Relaxed structures: BaSrHf2O6

Films of BaSrHf2O6 with (100) faces were cut to different thicknesses. Each has the bulk's composition, and bare surfaces. The in-plane lattice was held at the bulk's, and all atoms relaxed.

BaSrHf2O6 (I-42m), relaxed in PBEsol (VASP):
{"group": "I-42m", "cell": {"a": 5.79, "c": 8.296}, "sites": [["Ba", "2b", 0, 0, 0.5], ["Hf", "4d", 0, 0.5, 0.25], ["O", "4c", 0, 0.5, 0], ["O", "8i", 0.2117, 0.2117, 0.7604], ["Sr", "2a", 0, 0, 0]]}

The (100) surface of BaSrHf2O6 (I-42m), 5.8 Å film, relaxed in PBEsol (VASP):
20
Lattice="5.7902 0 0 0 8.2962 0 0 0 18.3132" pbc="T T F"
O 1.443 2.208 6.802
O 4.347 6.088 6.802
Ba 2.895 0 7.124
Sr 2.895 4.148 7.379
Hf 0.172 2.1 8.229
Hf 5.618 6.197 8.229
O 0 0 8.269
O 3.926 2.117 8.267
O 1.865 6.18 8.267
O 0 4.148 8.449
O 2.895 0 9.864
O 1.03 2.031 10.046
O 2.895 4.148 10.044
O 4.76 6.265 10.046
Hf 3.067 2.049 10.084
Hf 2.723 6.248 10.084
Sr 0 0 10.934
Ba 0 4.148 11.189
O 4.338 1.94 11.511
O 1.452 6.356 11.511

The (100) surface of BaSrHf2O6 (I-42m), 8.7 Å film, relaxed in PBEsol (VASP):
30
Lattice="5.7902 0 0 0 8.2962 0 0 0 21.215" pbc="T T F"
O 1.756 2.198 6.713
O 4.034 6.099 6.713
Ba 2.895 0 7.548
O 0 0 7.693
Sr 2.895 4.148 7.691
Hf 0.19 2.083 7.815
O 0 4.148 7.817
Hf 5.6 6.213 7.815
O 4.054 2.117 8.856
O 1.736 6.179 8.856
O 1.153 1.974 9.508
O 4.637 6.322 9.508
Sr 0 0 10.608
O 2.895 0 10.608
Hf 2.895 2.058 10.608
Ba 0 4.148 10.608
O 2.895 4.148 10.608
Hf 2.895 6.239 10.608
O 4.637 1.974 11.707
O 1.153 6.322 11.707
O 1.736 2.117 12.359
O 4.054 6.179 12.359
Hf 5.6 2.083 13.4
O 0 4.148 13.398
Hf 0.19 6.213 13.4
O 0 0 13.522
Sr 2.895 4.148 13.524
Ba 2.895 0 13.667
O 4.034 2.198 14.502
O 1.756 6.099 14.502

The (100) surface of BaSrHf2O6 (I-42m), 11.6 Å film, relaxed in PBEsol (VASP):
40
Lattice="5.7902 0 0 0 8.2962 0 0 0 24.1168" pbc="T T F"
O 1.76 2.206 6.715
O 4.03 6.091 6.715
Ba 2.895 0 7.518
O 0 0 7.685
Sr 2.895 4.148 7.679
Hf 0.208 2.081 7.839
Hf 5.582 6.216 7.839
O 0 4.148 7.856
O 4.061 2.11 8.842
O 1.729 6.186 8.842
O 1.163 1.963 9.527
O 4.627 6.333 9.527
O 2.895 0 10.606
Hf 2.965 2.063 10.575
O 2.895 4.148 10.587
Hf 2.825 6.234 10.575
Sr 0 0 10.688
Ba 0 4.148 10.671
O 4.589 1.992 11.827
O 1.201 6.304 11.827
O 1.694 2.156 12.29
O 4.096 6.141 12.29
Ba 2.895 0 13.446
Sr 2.895 4.148 13.429
O 0 0 13.53
Hf 0.07 2.085 13.541
O 0 4.148 13.511
Hf 5.721 6.211 13.541
O 4.058 2.185 14.589
O 1.732 6.111 14.589
O 1.166 2.038 15.275
O 4.624 6.258 15.275
O 2.895 0 16.261
Hf 3.103 2.068 16.278
Hf 2.687 6.229 16.278
Sr 0 0 16.437
O 2.895 4.148 16.431
Ba 0 4.148 16.599
O 4.655 1.943 17.401
O 1.135 6.354 17.401
